Relaxed structures: Ga2Si2O7

In Ga2Si2O7, one Ga atom in 8 was replaced by Zn, In or Pb. All runs used one cell of 44 atoms, in which the atoms and the lattice relaxed.

Ga2Si2O7 (C2/m), relaxed in r2SCAN+rVV10:
{"group": "C2/m", "cell": {"a": 6.249, "b": 8.062, "c": 4.659, "beta": 104.85}, "sites": [["Ga", "4g", 0, 0.3108, 0], ["O", "2c", 0, 0, 0.5], ["O", "4i", 0.0918, 0.5, 0.2712], ["O", "8j", 0.2316, 0.1672, 0.2097], ["Si", "4i", 0.2262, 0, 0.4046]]}

Zn substituting for Ga in Ga2Si2O7 (C2/m), 1 in 8, spin-polarized, relaxed in r2SCAN:
{"group": "C2", "cell": {"a": 12.672, "b": 8.039, "c": 9.756, "beta": 111.87}, "sites": [["Ga", "2a", 0, 0.0566, 0], ["Ga", "2a", 0, 0.4278, 0], ["Ga", "2b", 0, 0.9352, 0.5], ["Ga", "4c", 0.2287, 0.556, 0.2414], ["Ga", "4c", 0.2429, 0.9332, 0.2437], ["O", "4c", 0.012, 0.2457, 0.8752], ["O", "4c", 0.0293, 0.7468, 0.3916], ["O", "4c", 0.0454, 0.0852, 0.6578], ["O", "4c", 0.0564, 0.9067, 0.1619], ["O", "4c", 0.0578, 0.5805, 0.1648], ["O", "4c", 0.0879, 0.4194, 0.6819], ["O", "4c", 0.1121, 0.3258, 0.3945], ["O", "4c", 0.1304, 0.741, 0.86], ["O", "4c", 0.1791, 0.4049, 0.075], ["O", "4c", 0.1798, 0.0708, 0.0707], ["O", "4c", 0.1914, 0.9139, 0.5976], ["O", "4c", 0.2282, 0.7477, 0.3661], ["O", "4c", 0.237, 0.2341, 0.8691], ["O", "4c", 0.2377, 0.5915, 0.6101], ["Si", "4c", 0.005, 0.7459, 0.2151], ["Si", "4c", 0.0138, 0.2623, 0.7077], ["Si", "4c", 0.2379, 0.2387, 0.0375], ["Si", "4c", 0.2431, 0.2651, 0.4559], ["Zn", "2b", 0, 0.5499, 0.5]]}

Zn substituting for Ga in Ga2Si2O7 (C2/m), 1 in 8, spin-polarized, relaxed in PBEsol:
{"group": "C2", "cell": {"a": 12.43, "b": 8.159, "c": 9.896, "beta": 113.52}, "sites": [["Ga", "2a", 0, 0.4365, 0], ["Ga", "2b", 0, 0.5601, 0.5], ["Ga", "2b", 0, 0.9345, 0.5], ["Ga", "4c", 0.2434, 0.4392, 0.7465], ["Ga", "4c", 0.2482, 0.0577, 0.7489], ["O", "4c", 0.0163, 0.7489, 0.3804], ["O", "4c", 0.0271, 0.2489, 0.8903], ["O", "4c", 0.0615, 0.4135, 0.666], ["O", "4c", 0.0631, 0.5835, 0.1677], ["O", "4c", 0.0649, 0.0792, 0.6675], ["O", "4c", 0.082, 0.9203, 0.1798], ["O", "4c", 0.1147, 0.79, 0.8939], ["O", "4c", 0.1242, 0.2397, 0.3676], ["O", "4c", 0.1809, 0.5775, 0.5735], ["O", "4c", 0.1857, 0.9113, 0.5806], ["O", "4c", 0.1865, 0.4155, 0.0841], ["O", "4c", 0.2141, 0.0873, 0.0963], ["O", "4c", 0.2223, 0.2474, 0.86], ["O", "4c", 0.2308, 0.7444, 0.3666], ["Si", "4c", 0.0163, 0.2455, 0.7184], ["Si", "4c", 0.0197, 0.7567, 0.2147], ["Si", "4c", 0.2378, 0.7443, 0.5369], ["Si", "4c", 0.2462, 0.2562, 0.0377], ["Zn", "2a", 0, 0.0548, 0]]}

Zn substituting for Ga in Ga2Si2O7 (C2/m), 1 in 8, spin-polarized, relaxed in r2SCAN+rVV10:
{"group": "C2", "cell": {"a": 12.586, "b": 8.029, "c": 9.754, "beta": 112.03}, "sites": [["Ga", "2a", 0, 0.0568, 0], ["Ga", "2a", 0, 0.4282, 0], ["Ga", "2b", 0, 0.9355, 0.5], ["Ga", "4c", 0.2307, 0.5554, 0.2422], ["Ga", "4c", 0.2411, 0.9335, 0.2429], ["O", "4c", 0.011, 0.2459, 0.8746], ["O", "4c", 0.03, 0.7457, 0.3924], ["O", "4c", 0.0462, 0.0855, 0.6586], ["O", "4c", 0.0571, 0.9067, 0.1627], ["O", "4c", 0.0586, 0.5797, 0.1653], ["O", "4c", 0.0887, 0.4205, 0.6825], ["O", "4c", 0.112, 0.3279, 0.3959], ["O", "4c", 0.1302, 0.7404, 0.8592], ["O", "4c", 0.1787, 0.0703, 0.0687], ["O", "4c", 0.1792, 0.4056, 0.0745], ["O", "4c", 0.1897, 0.9135, 0.5964], ["O", "4c", 0.2277, 0.7468, 0.3658], ["O", "4c", 0.2369, 0.2345, 0.8688], ["O", "4c", 0.2387, 0.5915, 0.6109], ["Si", "4c", 0.0061, 0.745, 0.2161], ["Si", "4c", 0.0142, 0.263, 0.708], ["Si", "4c", 0.2375, 0.2386, 0.0368], ["Si", "4c", 0.2436, 0.265, 0.4561], ["Zn", "2b", 0, 0.5492, 0.5]]}

In substituting for Ga in Ga2Si2O7 (C2/m), 1 in 8, relaxed in r2SCAN:
{"group": "C2", "cell": {"a": 12.513, "b": 8.123, "c": 9.847, "beta": 112.3}, "sites": [["Ga", "2a", 0, 0.0583, 0], ["Ga", "2a", 0, 0.4326, 0], ["Ga", "2b", 0, 0.941, 0.5], ["Ga", "4c", 0.2397, 0.5573, 0.2453], ["Ga", "4c", 0.2424, 0.9346, 0.2439], ["In", "2b", 0, 0.5492, 0.5], ["O", "4c", 0.0135, 0.2443, 0.8798], ["O", "4c", 0.0269, 0.7568, 0.3872], ["O", "4c", 0.0577, 0.0831, 0.6649], ["O", "4c", 0.0598, 0.5819, 0.167], ["O", "4c", 0.0613, 0.9114, 0.1634], ["O", "4c", 0.0848, 0.4146, 0.6904], ["O", "4c", 0.1138, 0.2956, 0.3921], ["O", "4c", 0.1274, 0.7492, 0.8641], ["O", "4c", 0.1806, 0.4081, 0.0773], ["O", "4c", 0.1829, 0.0764, 0.0749], ["O", "4c", 0.1911, 0.9167, 0.5901], ["O", "4c", 0.2117, 0.5904, 0.5983], ["O", "4c", 0.228, 0.7482, 0.3645], ["O", "4c", 0.2361, 0.2375, 0.8701], ["Si", "4c", 0.0096, 0.7497, 0.2142], ["Si", "4c", 0.0162, 0.2521, 0.7154], ["Si", "4c", 0.2386, 0.2431, 0.0374], ["Si", "4c", 0.249, 0.7586, 0.5401]]}

In substituting for Ga in Ga2Si2O7 (C2/m), 1 in 8, relaxed in PBEsol:
{"group": "C2", "cell": {"a": 12.382, "b": 8.195, "c": 9.95, "beta": 113.17}, "sites": [["Ga", "2a", 0, 0.0598, 0], ["Ga", "2a", 0, 0.435, 0], ["Ga", "2b", 0, 0.9411, 0.5], ["Ga", "4c", 0.2428, 0.9367, 0.244], ["Ga", "4c", 0.2458, 0.5573, 0.2469], ["In", "2b", 0, 0.5511, 0.5], ["O", "4c", 0.0148, 0.2457, 0.8815], ["O", "4c", 0.0282, 0.758, 0.3886], ["O", "4c", 0.0629, 0.5809, 0.1682], ["O", "4c", 0.063, 0.9144, 0.1651], ["O", "4c", 0.064, 0.0822, 0.6686], ["O", "4c", 0.0831, 0.4168, 0.6901], ["O", "4c", 0.1143, 0.2829, 0.3931], ["O", "4c", 0.1248, 0.7482, 0.8654], ["O", "4c", 0.1822, 0.4106, 0.078], ["O", "4c", 0.1826, 0.078, 0.0751], ["O", "4c", 0.1897, 0.9168, 0.5863], ["O", "4c", 0.206, 0.5882, 0.5938], ["O", "4c", 0.2249, 0.7483, 0.3608], ["O", "4c", 0.2327, 0.2404, 0.8686], ["Si", "4c", 0.0153, 0.7494, 0.2173], ["Si", "4c", 0.0195, 0.2509, 0.7187], ["Si", "4c", 0.2379, 0.2447, 0.0365], ["Si", "4c", 0.2448, 0.756, 0.5362]]}

In substituting for Ga in Ga2Si2O7 (C2/m), 1 in 8, relaxed in r2SCAN+rVV10:
{"group": "C2", "cell": {"a": 12.451, "b": 8.105, "c": 9.844, "beta": 112.36}, "sites": [["Ga", "2a", 0, 0.0581, 0], ["Ga", "2a", 0, 0.4329, 0], ["Ga", "2b", 0, 0.9406, 0.5], ["Ga", "4c", 0.2403, 0.5568, 0.2454], ["Ga", "4c", 0.2412, 0.9349, 0.2431], ["In", "2b", 0, 0.5475, 0.5], ["O", "4c", 0.0124, 0.2445, 0.8791], ["O", "4c", 0.0275, 0.7559, 0.3882], ["O", "4c", 0.0578, 0.083, 0.6654], ["O", "4c", 0.06, 0.5811, 0.1674], ["O", "4c", 0.0612, 0.9114, 0.164], ["O", "4c", 0.0859, 0.416, 0.6918], ["O", "4c", 0.1132, 0.2986, 0.3941], ["O", "4c", 0.1276, 0.7486, 0.8625], ["O", "4c", 0.1802, 0.4084, 0.0765], ["O", "4c", 0.1817, 0.0754, 0.0731], ["O", "4c", 0.1905, 0.9169, 0.5895], ["O", "4c", 0.2134, 0.5904, 0.5992], ["O", "4c", 0.2277, 0.7478, 0.3639], ["O", "4c", 0.2365, 0.2373, 0.8702], ["Si", "4c", 0.01, 0.749, 0.2153], ["Si", "4c", 0.0167, 0.253, 0.7157], ["Si", "4c", 0.2382, 0.2428, 0.0369], ["Si", "4c", 0.2491, 0.7589, 0.5394]]}

Pb substituting for Ga in Ga2Si2O7 (C2/m), 1 in 8, spin-polarized, relaxed in r2SCAN:
{"group": "C2", "cell": {"a": 12.541, "b": 8.163, "c": 9.859, "beta": 111.61}, "sites": [["Ga", "2a", 0, 0.0582, 0], ["Ga", "2a", 0, 0.4303, 0], ["Ga", "2b", 0, 0.9457, 0.5], ["Ga", "4c", 0.2333, 0.5563, 0.243], ["Ga", "4c", 0.2356, 0.9328, 0.2398], ["O", "4c", 0.01, 0.2411, 0.8775], ["O", "4c", 0.0301, 0.7688, 0.3877], ["O", "4c", 0.0565, 0.5826, 0.1678], ["O", "4c", 0.0589, 0.9083, 0.1596], ["O", "4c", 0.0602, 0.0851, 0.6638], ["O", "4c", 0.0968, 0.4138, 0.7117], ["O", "4c", 0.1052, 0.3028, 0.3967], ["O", "4c", 0.1303, 0.7508, 0.8559], ["O", "4c", 0.1764, 0.4055, 0.0735], ["O", "4c", 0.1801, 0.0748, 0.0712], ["O", "4c", 0.1998, 0.9135, 0.5983], ["O", "4c", 0.2276, 0.5912, 0.6075], ["O", "4c", 0.2304, 0.7477, 0.367], ["O", "4c", 0.2437, 0.2321, 0.8755], ["Pb", "2b", 0, 0.5427, 0.5], ["Si", "4c", 0.0061, 0.7513, 0.2136], ["Si", "4c", 0.0206, 0.252, 0.7182], ["Si", "4c", 0.2383, 0.2411, 0.0386], ["Si", "4c", 0.2421, 0.2598, 0.4558]]}

Pb substituting for Ga in Ga2Si2O7 (C2/m), 1 in 8, spin-polarized, relaxed in PBEsol:
{"group": "C2", "cell": {"a": 12.455, "b": 8.209, "c": 9.936, "beta": 112.2}, "sites": [["Ga", "2a", 0, 0.0586, 0], ["Ga", "2a", 0, 0.4326, 0], ["Ga", "2b", 0, 0.945, 0.5], ["Ga", "4c", 0.2356, 0.9343, 0.2402], ["Ga", "4c", 0.2391, 0.5563, 0.2451], ["O", "4c", 0.0117, 0.242, 0.8792], ["O", "4c", 0.0314, 0.7682, 0.3892], ["O", "4c", 0.0588, 0.5819, 0.1686], ["O", "4c", 0.0595, 0.9101, 0.1613], ["O", "4c", 0.0647, 0.0846, 0.6665], ["O", "4c", 0.0966, 0.4165, 0.7126], ["O", "4c", 0.1051, 0.2979, 0.397], ["O", "4c", 0.1295, 0.7493, 0.8557], ["O", "4c", 0.1775, 0.407, 0.0754], ["O", "4c", 0.1792, 0.0746, 0.0711], ["O", "4c", 0.1971, 0.9142, 0.5941], ["O", "4c", 0.2238, 0.5904, 0.6044], ["O", "4c", 0.2294, 0.7477, 0.3648], ["O", "4c", 0.2413, 0.2334, 0.8748], ["Pb", "2b", 0, 0.5425, 0.5], ["Si", "4c", 0.0091, 0.7502, 0.2156], ["Si", "4c", 0.023, 0.2517, 0.7206], ["Si", "4c", 0.2371, 0.2416, 0.038], ["Si", "4c", 0.2447, 0.2589, 0.4583]]}

Pb substituting for Ga in Ga2Si2O7 (C2/m), 1 in 8, spin-polarized, relaxed in r2SCAN+rVV10:
{"group": "C2", "cell": {"a": 12.481, "b": 8.145, "c": 9.853, "beta": 111.72}, "sites": [["Ga", "2a", 0, 0.0581, 0], ["Ga", "2a", 0, 0.4311, 0], ["Ga", "2b", 0, 0.9456, 0.5], ["Ga", "4c", 0.2349, 0.556, 0.2435], ["Ga", "4c", 0.2351, 0.9329, 0.2393], ["O", "4c", 0.0095, 0.2414, 0.8774], ["O", "4c", 0.0309, 0.7682, 0.3886], ["O", "4c", 0.0568, 0.5819, 0.1682], ["O", "4c", 0.0587, 0.9086, 0.1602], ["O", "4c", 0.0609, 0.0852, 0.6646], ["O", "4c", 0.0972, 0.4151, 0.7129], ["O", "4c", 0.1052, 0.3038, 0.3974], ["O", "4c", 0.1305, 0.7502, 0.8541], ["O", "4c", 0.1765, 0.4059, 0.0736], ["O", "4c", 0.1794, 0.074, 0.0699], ["O", "4c", 0.1985, 0.9137, 0.597], ["O", "4c", 0.2278, 0.5909, 0.6075], ["O", "4c", 0.2304, 0.7473, 0.3665], ["O", "4c", 0.2443, 0.2323, 0.8759], ["Pb", "2b", 0, 0.5419, 0.5], ["Si", "4c", 0.0066, 0.7507, 0.2145], ["Si", "4c", 0.0208, 0.2527, 0.7187], ["Si", "4c", 0.238, 0.241, 0.0385], ["Si", "4c", 0.2428, 0.2598, 0.4566]]}
